Relaxed structures: SrLaPt2P2

One point defect at a time was put into SrLaPt2P2: La vacancy; Sr-on-La antisite; Pt vacancy. The perfect cell has 24 atoms. Its lattice was held, and the atoms relaxed.

A neutral La vacancy in SrLaPt2P2 (P-3m1), 24-atom cell, relaxed in r2SCAN:
{"group": "P-3m1", "cell": {"a": 8.347, "c": 8.595}, "sites": [["La", "3f", 0, 0.5, 0.5], ["P", "2d", "1/3", "2/3", 0.2582], ["P", "6i", 0.1663, 0.3326, 0.7402], ["Pt", "2d", "1/3", "2/3", 0.7446], ["Pt", "6i", 0.1657, 0.3313, 0.2558], ["Sr", "1a", 0, 0, 0], ["Sr", "3e", 0, 0.5, 0]]}

A neutral La vacancy in SrLaPt2P2 (P-3m1), 24-atom cell, relaxed in PBEsol:
{"group": "P-3m1", "cell": {"a": 8.28, "c": 8.49}, "sites": [["La", "3f", 0, 0.5, 0.5], ["P", "2d", "1/3", "2/3", 0.2609], ["P", "6i", 0.1658, 0.3317, 0.7381], ["Pt", "2d", "1/3", "2/3", 0.745], ["Pt", "6i", 0.1659, 0.3318, 0.2555], ["Sr", "1a", 0, 0, 0], ["Sr", "3e", 0, 0.5, 0]]}

A neutral Sr-on-La antisite in SrLaPt2P2 (P-3m1), 24-atom cell, relaxed in r2SCAN:
{"group": "P-3m1", "cell": {"a": 8.347, "c": 8.595}, "sites": [["La", "3f", 0, 0.5, 0.5], ["P", "2d", "1/3", "2/3", 0.2614], ["P", "6i", 0.1666, 0.3332, 0.7429], ["Pt", "2d", "1/3", "2/3", 0.7452], ["Pt", "6i", 0.1672, 0.3344, 0.2537], ["Sr", "1a", 0, 0, 0], ["Sr", "1b", 0, 0, 0.5], ["Sr", "3e", 0, 0.5, 0]]}

A neutral Sr-on-La antisite in SrLaPt2P2 (P-3m1), 24-atom cell, relaxed in PBEsol:
{"group": "P-3m1", "cell": {"a": 8.28, "c": 8.49}, "sites": [["La", "3f", 0, 0.5, 0.5], ["P", "2d", "1/3", "2/3", 0.2643], ["P", "6i", 0.1665, 0.3331, 0.7413], ["Pt", "2d", "1/3", "2/3", 0.7459], ["Pt", "6i", 0.1672, 0.3344, 0.2528], ["Sr", "1a", 0, 0, 0], ["Sr", "1b", 0, 0, 0.5], ["Sr", "3e", 0, 0.5, 0]]}

A neutral Pt vacancy in SrLaPt2P2 (P-3m1), 24-atom cell, relaxed in r2SCAN:
{"group": "P3m1", "cell": {"a": 8.347, "c": 8.595}, "sites": [["La", "1b", "1/3", "2/3", 0.5067], ["La", "3d", 0.3308, 0.1654, 0.4978], ["P", "1a", 0, 0, 0.7371], ["P", "1c", "2/3", "1/3", 0.2604], ["P", "3d", 0.1729, 0.3457, 0.2623], ["P", "3d", 0.5009, 0.0018, 0.7416], ["Pt", "1c", "2/3", "1/3", 0.7411], ["Pt", "3d", 0.1662, 0.3325, 0.743], ["Pt", "3d", 0.5014, 0.0029, 0.2552], ["Sr", "1b", "1/3", "2/3", 0.9993], ["Sr", "3d", 0.331, 0.1655, 0.0001]]}

A neutral Pt vacancy in SrLaPt2P2 (P-3m1), 24-atom cell, relaxed in PBEsol:
{"group": "P3m1", "cell": {"a": 8.28, "c": 8.49}, "sites": [["La", "1b", "1/3", "2/3", 0.5067], ["La", "3d", 0.3303, 0.1651, 0.4974], ["P", "1a", 0, 0, 0.735], ["P", "1c", "2/3", "1/3", 0.2648], ["P", "3d", 0.1726, 0.3452, 0.2637], ["P", "3d", 0.5009, 0.0018, 0.7394], ["Pt", "1c", "2/3", "1/3", 0.742], ["Pt", "3d", 0.1662, 0.3324, 0.744], ["Pt", "3d", 0.5015, 0.0029, 0.2543], ["Sr", "1b", "1/3", "2/3", 0.9993], ["Sr", "3d", 0.331, 0.1655, 0.0001]]}
